Crystal record: Pd4Au3Al (I4/mmm)

The starting structure is a calculated one from the Alexandria database (agm005992534).

r2SCAN: meta-GGA DFT (our DFT code), gave the structure
PBEsol: plane-wave DFT (our DFT code), relaxed for itself
PET-OMat-S: machine-learned potential, relaxed for itself

Computing times, on virtual CPUs of a shared AMD EPYC server
Method | k-points | One run
r2SCAN (our DFT code) | 10×10×10 | 79 s on 1 CPU
r2SCAN (VASP) | 10×10×10 | not given
PBEsol (our DFT code) | 10×10×10 | 56 s on 1 CPU
r2SCAN+D3(BJ) (our DFT code) | 10×10×10 | 76 s on 2 CPUs
HSE06 (our DFT code) | 10×10×10 | 48 s on 16 CPUs
PET-OMat-S | n/a | under 1 s on 1 CPU
One run is the wall time to compute the 8-atom cell from scratch, at fixed geometry with those k-points, plus any analysis of its bands, orbitals and charges, which differs between methods.

The density of states is a broadened average over interpolated bands, and can be 20% or more from the value at the Fermi level itself.

Property | Method and value
Formation energy (eV/atom) | r2SCAN gives −0.378, PBEsol gives −0.374, PET-OMat-S gives −0.372
Volume per atom (Å³) | r2SCAN gives 15.68, PBEsol gives 15.32, PET-OMat-S gives 16.07
Bulk modulus (GPa) | PBEsol gives 186, PET-OMat-S gives 150
Density of states at E_F (states/eV per atom) | r2SCAN gives 0.19, PBEsol gives 0.21
Shear modulus (GPa) | PBEsol gives 50, PET-OMat-S gives 37
Debye temperature from elasticity (K) | PBEsol gives 254, PET-OMat-S gives 221
Highest phonon at Γ (cm⁻¹) | PBEsol gives 234, PET-OMat-S gives 213

It has no band gap in r2SCAN. It has none in HSE06 either.

At 0 K, PBEsol finds no imaginary vibration at the zone centre.

The crystal is tetragonal (I4/mmm). Its primitive cell in POSCAR format:
Pd4Au3Al
1.0
0 -4.1294 0
-4.1294 0 0
2.0647 -2.0647 -7.3571
Al Pd Au
1 4 3
Direct
0.5 0.5 0
0.6182 0.8818 0.7636
0.3818 0.1182 0.2364
0.1182 0.3818 0.7636
0.8818 0.6182 0.2364
0 0 0
0.2491 0.7509 0.5017
0.7509 0.2491 0.4983